Relaxed structures: CoPd2Ni4

The amount of Ag in CoPd2Ni4 was varied, by putting it in place of one Pd atom (next to 3 Co, 3 Ni and 6 Pd) in cells of 28 and 14 atoms. In each cell the atoms and the lattice relaxed.

Ag substituting for Pd (next to 3 Co, 3 Ni and 6 Pd) in CoPd2Ni4 (R3m), 12.5% Ag, spin-polarized, relaxed in PBEsol:
{"group": "R3m", "cell": {"a": 5.16, "c": 43.222}, "sites": [["Ag", "3a", 0, 0, 0.4302], ["Co", "3a", 0, 0, 0.1469], ["Co", "9b", 0.1695, 0.339, 0.4811], ["Ni", "3a", 0, 0, 0.2817], ["Ni", "3a", 0, 0, 0.5703], ["Ni", "3a", 0, 0, 0.7143], ["Ni", "3a", 0, 0, 0.8586], ["Ni", "9b", 0.0004, 0.5002, 0.8583], ["Ni", "9b", 0.0007, 0.5003, 0.2815], ["Ni", "9b", 0.004, 0.502, 0.7136], ["Ni", "9b", 0.1669, 0.3339, 0.9039], ["Pd", "3a", 0, 0, 0.9973], ["Pd", "9b", 0.1667, 0.3334, 0.7639], ["Pd", "9b", 0.1668, 0.3335, 0.3312]]}

Ag substituting for Pd (next to 3 Co, 3 Ni and 6 Pd) in CoPd2Ni4 (R3m), 25% Ag, spin-polarized, relaxed in PBEsol:
14
Lattice="1.2906 -2.2354 0 -1.2906 -2.2354 0 0 -1.4903 -28.9288" pbc="T T T"
Ni 0 -2.981 -26.849
Pd 0 -4.471 -24.708
Co 0 -1.49 -22.569
Ni 0 -2.981 -20.65
Ni 0 -4.471 -18.688
Ni 0 -1.49 -16.772
Pd 0 -2.981 -14.629
Ni 0 -4.471 -12.502
Ag 0 -1.49 -10.264
Co 0 -2.981 -7.97
Ni 0 -4.471 -6.078
Ni 0 -1.49 -4.112
Ni 0 -2.981 -2.195
Pd 0 -4.471 -0.053
